Relaxed structures: SnGeSeTe

Biaxial strain was applied to SnGeSeTe in the (0001) plane. Positive strain is tensile. The atoms and the rest of the lattice relaxed, so that the only stress is the imposed one.

SnGeSeTe (R3m), relaxed in BEEF-vdW (VASP):
{"group": "R3m", "cell": {"a": 4.275, "c": 22.854}, "sites": [["Ge", "3a", 0, 0, 0.0315], ["Se", "3a", 0, 0, 0.2706], ["Sn", "3a", 0, 0, 0.5403], ["Te", "3a", 0, 0, 0.7626]]}

SnGeSeTe (R3m), -3% biaxial strain in the (0001) plane, relaxed in r2SCAN (our DFT code):
{"group": "R3m", "cell": {"a": 4.079, "c": 23.333}, "sites": [["Ge", "3a", 0, 0, 0.0317], ["Se", "3a", 0, 0, 0.2707], ["Sn", "3a", 0, 0, 0.5406], ["Te", "3a", 0, 0, 0.762]]}

SnGeSeTe (R3m), -3% biaxial strain in the (0001) plane, relaxed in PBEsol (our DFT code):
{"group": "R3m", "cell": {"a": 4.055, "c": 21.614}, "sites": [["Ge", "3a", 0, 0, 0.0153], ["Se", "3a", 0, 0, 0.7659], ["Sn", "3a", 0, 0, 0.5049], ["Te", "3a", 0, 0, 0.2769]]}

SnGeSeTe (R3m), -3% biaxial strain in the (0001) plane, relaxed in BEEF-vdW (VASP):
{"group": "R3m", "cell": {"a": 4.146, "c": 24.073}, "sites": [["Ge", "3a", 0, 0, 0.0098], ["Se", "3a", 0, 0, 0.7719], ["Sn", "3a", 0, 0, 0.5009], ["Te", "3a", 0, 0, 0.2804]]}

SnGeSeTe (R3m), -1.5% biaxial strain in the (0001) plane, relaxed in r2SCAN (our DFT code):
{"group": "R3m", "cell": {"a": 4.142, "c": 22.638}, "sites": [["Ge", "3a", 0, 0, 0.0109], ["Se", "3a", 0, 0, 0.7709], ["Sn", "3a", 0, 0, 0.502], ["Te", "3a", 0, 0, 0.2792]]}

SnGeSeTe (R3m), -1.5% biaxial strain in the (0001) plane, relaxed in PBEsol (our DFT code):
{"group": "R3m", "cell": {"a": 4.118, "c": 21.251}, "sites": [["Ge", "3a", 0, 0, 0.0265], ["Se", "3a", 0, 0, 0.2761], ["Sn", "3a", 0, 0, 0.537], ["Te", "3a", 0, 0, 0.7654]]}

SnGeSeTe (R3m), -1.5% biaxial strain in the (0001) plane, relaxed in BEEF-vdW (VASP):
{"group": "R3m", "cell": {"a": 4.21, "c": 23.367}, "sites": [["Ge", "3a", 0, 0, 0.0317], ["Se", "3a", 0, 0, 0.2704], ["Sn", "3a", 0, 0, 0.5406], ["Te", "3a", 0, 0, 0.7623]]}

SnGeSeTe (R3m), +1.5% biaxial strain in the (0001) plane, relaxed in r2SCAN (our DFT code):
{"group": "R3m", "cell": {"a": 4.268, "c": 21.704}, "sites": [["Ge", "3a", 0, 0, 0.0306], ["Se", "3a", 0, 0, 0.2713], ["Sn", "3a", 0, 0, 0.5397], ["Te", "3a", 0, 0, 0.7635]]}

SnGeSeTe (R3m), +1.5% biaxial strain in the (0001) plane, relaxed in BEEF-vdW (VASP):
{"group": "R3m", "cell": {"a": 4.339, "c": 22.42}, "sites": [["Ge", "3a", 0, 0, 0.0313], ["Se", "3a", 0, 0, 0.2706], ["Sn", "3a", 0, 0, 0.5402], ["Te", "3a", 0, 0, 0.7628]]}

SnGeSeTe (R3m), +3% biaxial strain in the (0001) plane, relaxed in r2SCAN (our DFT code):
{"group": "R3m", "cell": {"a": 4.331, "c": 21.333}, "sites": [["Ge", "3a", 0, 0, 0.0304], ["Se", "3a", 0, 0, 0.2713], ["Sn", "3a", 0, 0, 0.5397], ["Te", "3a", 0, 0, 0.7636]]}

SnGeSeTe (R3m), +3% biaxial strain in the (0001) plane, relaxed in BEEF-vdW (VASP):
{"group": "R3m", "cell": {"a": 4.403, "c": 22.012}, "sites": [["Ge", "3a", 0, 0, 0.0312], ["Se", "3a", 0, 0, 0.2706], ["Sn", "3a", 0, 0, 0.5402], ["Te", "3a", 0, 0, 0.763]]}

SnGeSeTe (R3m), +3% biaxial strain in the (0001) plane, other dimensions held, relaxed in r2SCAN (our DFT code):
{"group": "R3m", "cell": {"a": 4.331, "c": 22.129}, "sites": [["Ge", "3a", 0, 0, 0.0319], ["Se", "3a", 0, 0, 0.2698], ["Sn", "3a", 0, 0, 0.5409], ["Te", "3a", 0, 0, 0.7624]]}

SnGeSeTe (R3m), +3% biaxial strain in the (0001) plane, other dimensions held, relaxed in PBEsol (our DFT code):
{"group": "R3m", "cell": {"a": 4.306, "c": 20.909}, "sites": [["Ge", "3a", 0, 0, 0.0276], ["Se", "3a", 0, 0, 0.2744], ["Sn", "3a", 0, 0, 0.5383], ["Te", "3a", 0, 0, 0.7647]]}

SnGeSeTe (R3m), +3% biaxial strain in the (0001) plane, other dimensions held, relaxed in BEEF-vdW (VASP):
{"group": "R3m", "cell": {"a": 4.403, "c": 22.854}, "sites": [["Ge", "3a", 0, 0, 0.0325], ["Se", "3a", 0, 0, 0.2692], ["Sn", "3a", 0, 0, 0.5414], ["Te", "3a", 0, 0, 0.7618]]}
